Relaxed structures: Al3As2Sb

Hydrostatic pressure was applied to Al3As2Sb. The atoms and the lattice relaxed at each pressure.

Al3As2Sb (I-4m2), relaxed in r2SCAN (VASP):
{"group": "I-4m2", "cell": {"a": 4.135, "c": 17.525}, "sites": [["Al", "2a", 0, 0, 0], ["Al", "4e", 0, 0, 0.3424], ["As", "4f", 0, 0.5, 0.0786], ["Sb", "2d", 0, 0.5, 0.75]]}

Al3As2Sb (I-4m2), relaxed in LDA (GPAW):
{"group": "I-4m2", "cell": {"a": 4.097, "c": 17.346}, "sites": [["Al", "2a", 0, 0, 0], ["Al", "4e", 0, 0, 0.342], ["As", "4f", 0, 0.5, 0.0788], ["Sb", "2d", 0, 0.5, 0.75]]}

Al3As2Sb (I-4m2), relaxed in HSEsol (VASP):
{"group": "I-4m2", "cell": {"a": 4.108, "c": 17.403}, "sites": [["Al", "2a", 0, 0, 0], ["Al", "4e", 0, 0, 0.3423], ["As", "4f", 0, 0.5, 0.0787], ["Sb", "2d", 0, 0.5, 0.75]]}

Al3As2Sb (I-4m2), relaxed in HSE06 (VASP):
{"group": "I-4m2", "cell": {"a": 4.13, "c": 17.515}, "sites": [["Al", "2a", 0, 0, 0], ["Al", "4e", 0, 0, 0.3422], ["As", "4f", 0, 0.5, 0.0788], ["Sb", "2d", 0, 0.5, 0.75]]}

Al3As2Sb (I-4m2), at 2 GPa, relaxed in r2SCAN (VASP):
{"group": "I-4m2", "cell": {"a": 4.097, "c": 17.361}, "sites": [["Al", "2a", 0, 0, 0], ["Al", "4e", 0, 0, 0.3425], ["As", "4f", 0, 0.5, 0.0786], ["Sb", "2d", 0, 0.5, 0.75]]}

Al3As2Sb (I-4m2), at 2 GPa, relaxed in PBEsol (VASP):
{"group": "I-4m2", "cell": {"a": 4.096, "c": 17.332}, "sites": [["Al", "2a", 0, 0, 0], ["Al", "4e", 0, 0, 0.3425], ["As", "4f", 0, 0.5, 0.0786], ["Sb", "2d", 0, 0.5, 0.75]]}

Al3As2Sb (I-4m2), at 2 GPa, relaxed in HSEsol (VASP):
{"group": "I-4m2", "cell": {"a": 4.072, "c": 17.246}, "sites": [["Al", "2a", 0, 0, 0], ["Al", "4e", 0, 0, 0.3424], ["As", "4f", 0, 0.5, 0.0786], ["Sb", "2d", 0, 0.5, 0.75]]}

Al3As2Sb (I-4m2), at 2 GPa, relaxed in HSE06 (VASP):
{"group": "I-4m2", "cell": {"a": 4.093, "c": 17.353}, "sites": [["Al", "2a", 0, 0, 0], ["Al", "4e", 0, 0, 0.3423], ["As", "4f", 0, 0.5, 0.0787], ["Sb", "2d", 0, 0.5, 0.75]]}

Al3As2Sb (I-4m2), at 4 GPa, relaxed in r2SCAN (VASP):
{"group": "I-4m2", "cell": {"a": 4.064, "c": 17.214}, "sites": [["Al", "2a", 0, 0, 0], ["Al", "4e", 0, 0, 0.3427], ["As", "4f", 0, 0.5, 0.0785], ["Sb", "2d", 0, 0.5, 0.75]]}

Al3As2Sb (I-4m2), at 4 GPa, relaxed in PBEsol (VASP):
{"group": "I-4m2", "cell": {"a": 4.061, "c": 17.177}, "sites": [["Al", "2a", 0, 0, 0], ["Al", "4e", 0, 0, 0.3426], ["As", "4f", 0, 0.5, 0.0785], ["Sb", "2d", 0, 0.5, 0.75]]}

Al3As2Sb (I-4m2), at 4 GPa, relaxed in HSEsol (VASP):
{"group": "I-4m2", "cell": {"a": 4.04, "c": 17.104}, "sites": [["Al", "2a", 0, 0, 0], ["Al", "4e", 0, 0, 0.3425], ["As", "4f", 0, 0.5, 0.0786], ["Sb", "2d", 0, 0.5, 0.75]]}

Al3As2Sb (I-4m2), at 4 GPa, relaxed in HSE06 (VASP):
{"group": "I-4m2", "cell": {"a": 4.059, "c": 17.203}, "sites": [["Al", "2a", 0, 0, 0], ["Al", "4e", 0, 0, 0.3424], ["As", "4f", 0, 0.5, 0.0787], ["Sb", "2d", 0, 0.5, 0.75]]}

Al3As2Sb (I-4m2), at 6 GPa, relaxed in r2SCAN (VASP):
{"group": "I-4m2", "cell": {"a": 4.034, "c": 17.08}, "sites": [["Al", "2a", 0, 0, 0], ["Al", "4e", 0, 0, 0.3428], ["As", "4f", 0, 0.5, 0.0785], ["Sb", "2d", 0, 0.5, 0.75]]}

Al3As2Sb (I-4m2), at 6 GPa, relaxed in PBEsol (VASP):
{"group": "I-4m2", "cell": {"a": 4.031, "c": 17.037}, "sites": [["Al", "2a", 0, 0, 0], ["Al", "4e", 0, 0, 0.3428], ["As", "4f", 0, 0.5, 0.0785], ["Sb", "2d", 0, 0.5, 0.75]]}

Al3As2Sb (I-4m2), at 6 GPa, relaxed in LDA (GPAW):
{"group": "I-4m2", "cell": {"a": 3.998, "c": 16.904}, "sites": [["Al", "2a", 0, 0, 0], ["Al", "4e", 0, 0, 0.3424], ["As", "4f", 0, 0.5, 0.0787], ["Sb", "2d", 0, 0.5, 0.75]]}

Al3As2Sb (I-4m2), at 6 GPa, relaxed in HSEsol (VASP):
{"group": "I-4m2", "cell": {"a": 4.012, "c": 16.975}, "sites": [["Al", "2a", 0, 0, 0], ["Al", "4e", 0, 0, 0.3427], ["As", "4f", 0, 0.5, 0.0785], ["Sb", "2d", 0, 0.5, 0.75]]}

Al3As2Sb (I-4m2), at 6 GPa, relaxed in HSE06 (VASP):
{"group": "I-4m2", "cell": {"a": 4.03, "c": 17.074}, "sites": [["Al", "2a", 0, 0, 0], ["Al", "4e", 0, 0, 0.3426], ["As", "4f", 0, 0.5, 0.0786], ["Sb", "2d", 0, 0.5, 0.75]]}
